Crystal record: MgPbZn2Se2S2 (Cm)

MgPbZn2Se2S2 was modelled from MgHgZn2Se4 (Cm; itself made from ZnSe by substitution) by replacing 50% of the Se by S in an ordered pattern, then replacing Hg by Pb.

Our DFT code relaxed the cell in PBEsol, with our DFT code's soft PAW datasets, plane waves to 420 eV, Gaussian smearing of 0.02 eV. A copy was also relaxed with the hybrid HSE06 (our DFT code), the hybrid HISS+SOC (our DFT code) and the machine-learned potential PET-OMat-S+D3(BJ).

Computing times, on virtual CPUs of a shared AMD EPYC server
Method | k-points | One run
PBEsol (our DFT code) | 7×5×7 | 70 s on 1 CPU
r2SCAN (our DFT code) | 7×5×7 | 70 s on 1 CPU
TASK (VASP) | 7×5×7 | not given
HSE06 (our DFT code) | 4×3×4 | 51 s on 2 CPUs
HISS+SOC (our DFT code) | 4×3×4 | 3.8 min on 6 CPUs
PET-OMat-S+D3(BJ) | n/a | under 1 s on 1 CPU
One run is the wall time to compute the 8-atom cell from scratch, at fixed geometry with those k-points, plus any analysis of its bands, orbitals and charges, which differs between methods. Semilocal runs correct the energies, forces and stresses of HSE06 (our DFT code) and HISS+SOC (our DFT code) for a coarse k-mesh, and a single run's time leaves them out.

The cell's proportions changed by 40% as it relaxed. The formation energy's elemental references include the S8 molecule. HISS is a doubly range-separated hybrid on PBE, with exact exchange only at middle range. The HSE06 k-mesh is coarse, which can put its gap about 0.05 eV off.

Monoclinic, Cm (No. 8), with a = 13.744 Å, b = 3.887 Å, c = 6.878 Å, β = 100.0°
Mg 2a (0.2207, 0, 0.654)
Zn 2a (0.9851, 0, 0.603), 2a (0.5149, 0, 0.131)
S 2a (0.8172, 0, 0.564), 2a (0.0641, 0, 0.323)
Se 2a (0.3397, 0, 0.010), 2a (0.5708, 0, 0.787)
Pb 2a (0.7376, 0, 0.178)

Mg has 3 S at 2.49 to 2.84 and 3 Se at 2.70 to 3.09 Å.

Property | PBEsol | HSE06 | HISS+SOC | PET-OMat-S+D3(BJ)
Band gap (eV) | 0.96 | 1.79 | 1.98 | n/a
Formation energy (eV/atom) | −0.717 | −0.841 | n/a | −0.750
Volume per atom (Å³) | 22.61 | 23.41 | 23.05 | 22.72
Mean static permittivity | 16.3 | n/a | n/a | n/a
Bulk modulus (GPa) | 52 | n/a | n/a | 52
Harmonic-mean electron mass (m_e) | 0.233 | 0.260 | 0.267 | n/a

In PBEsol the gap is indirect; the valence edge is mainly Se p and S p.

At 0 K, PBEsol finds no imaginary vibration at the zone centre, though r2SCAN in our DFT code finds it unstable against strain.